Relaxed structures: NbMo3S8

One point defect at a time was put into NbMo3S8: S vacancy (site 2 of 4); S vacancy (site 4 of 4); Nb-on-Mo antisite (site 2 of 3). The perfect cell has 24 atoms. Its lattice was held, and the atoms relaxed.

A neutral S vacancy (site 2 of 4) in NbMo3S8 (Pmm2), 24-atom cell, relaxed in r2SCAN+D3(BJ) (VASP):
23
Lattice="-6.4292 0 0 3.2146 0 5.5697 0 12.165 0" pbc="T T T"
Mo -1.607 0.012 0.912
Mo -4.822 12.159 0.924
S -4.822 4.527 0.959
S -1.607 4.528 0.961
S -4.822 7.612 0.956
S -1.607 7.612 0.956
S -3.228 1.535 1.843
S 0.013 1.535 1.843
Mo -3.214 6.073 1.876
Mo -0.001 6.073 1.876
S -3.183 10.634 1.872
S -0.032 10.634 1.872
Mo -3.225 0.015 3.714
Mo 0.011 0.015 3.714
S -3.214 4.496 3.693
S 0 4.496 3.693
S -3.216 7.642 3.696
S 0.002 7.642 3.696
Nb -1.607 6.072 4.627
Nb 1.607 6.07 4.625
S -1.607 10.636 4.599
S 1.607 10.681 4.636
S -1.607 1.535 4.653

A neutral S vacancy (site 2 of 4) in NbMo3S8 (Pmm2), 24-atom cell, relaxed in PBE+D3(BJ) (VASP):
23
Lattice="-6.3795 0 0 3.1897 0 5.5272 0 11.9094 0" pbc="T T T"
Mo -1.595 0.008 0.901
S -4.785 7.507 0.949
S -1.595 7.505 0.948
Mo -4.785 11.899 0.917
S -4.785 4.391 0.952
S -1.595 4.391 0.955
S -3.203 1.544 1.829
S 0.013 1.544 1.829
Mo -3.189 5.953 1.858
Mo 0 5.953 1.858
S -3.156 10.367 1.86
S -0.034 10.367 1.86
Mo -3.204 0.012 3.689
Mo 0.015 0.012 3.689
S -3.188 4.362 3.663
S -0.002 4.362 3.663
S -3.192 7.532 3.667
S 0.002 7.532 3.667
S -1.595 1.545 4.618
Nb 1.595 5.945 4.595
Nb -1.595 5.952 4.596
S -1.595 10.369 4.561
S 1.595 10.403 4.6

A neutral S vacancy (site 4 of 4) in NbMo3S8 (Pmm2), 24-atom cell, relaxed in r2SCAN+D3(BJ) (VASP):
23
Lattice="-6.4292 0 0 3.2146 0 5.5697 0 12.165 0" pbc="T T T"
Mo -4.832 0.008 0.94
Mo -1.597 0.008 0.94
S -4.821 4.531 0.949
S -1.608 4.531 0.949
S -4.822 7.616 0.948
S -1.608 7.616 0.948
S -3.215 10.63 1.826
S -3.215 1.53 1.878
Mo -3.215 6.077 1.868
Mo 0 6.078 1.865
S 0 10.677 1.864
Mo 0 0.011 3.707
S -3.215 4.497 3.683
S 0 4.501 3.683
S -3.215 7.647 3.686
S 0 7.645 3.684
Mo -3.215 12.156 3.719
S -1.622 1.53 4.641
S 1.622 1.53 4.641
Nb -1.609 6.076 4.616
Nb 1.609 6.076 4.616
S -1.575 10.631 4.665
S 1.575 10.631 4.665

A neutral Nb-on-Mo antisite (site 2 of 3) in NbMo3S8 (Pmm2), 24-atom cell, relaxed in r2SCAN+D3(BJ) (VASP):
{"group": "Amm2", "cell": {"a": 12.165, "b": 6.429, "c": 11.139}, "sites": [["Mo", "2a", 0, 0, 0.8345], ["Mo", "2b", 0.5, 0, 0.1681], ["Mo", "2b", 0.5, 0, 0.6673], ["Mo", "4d", 0, 0.2491, 0.0834], ["Nb", "2a", 0, 0, 0.3338], ["Nb", "4e", 0.5, 0.249, 0.4141], ["S", "4c", 0.1253, 0, 0.6671], ["S", "4c", 0.1272, 0, 0.1646], ["S", "4c", 0.3703, 0, 0.3309], ["S", "4c", 0.3709, 0, 0.8307], ["S", "8f", 0.1271, 0.2463, 0.9184], ["S", "8f", 0.3732, 0.2496, 0.0853]]}

A neutral Nb-on-Mo antisite (site 2 of 3) in NbMo3S8 (Pmm2), 24-atom cell, relaxed in PBE+D3(BJ) (VASP):
{"group": "Amm2", "cell": {"a": 11.909, "b": 6.379, "c": 11.054}, "sites": [["Mo", "2a", 0, 0, 0.8344], ["Mo", "2b", 0.5, 0, 0.1674], ["Mo", "2b", 0.5, 0, 0.6672], ["Mo", "4d", 0, 0.2491, 0.0834], ["Nb", "2a", 0, 0, 0.3339], ["Nb", "4e", 0.5, 0.2496, 0.4148], ["S", "4c", 0.129, 0, 0.6671], ["S", "4c", 0.1311, 0, 0.1646], ["S", "4c", 0.3667, 0, 0.3307], ["S", "4c", 0.3669, 0, 0.8307], ["S", "8f", 0.1311, 0.2463, 0.9183], ["S", "8f", 0.3692, 0.2499, 0.0853]]}
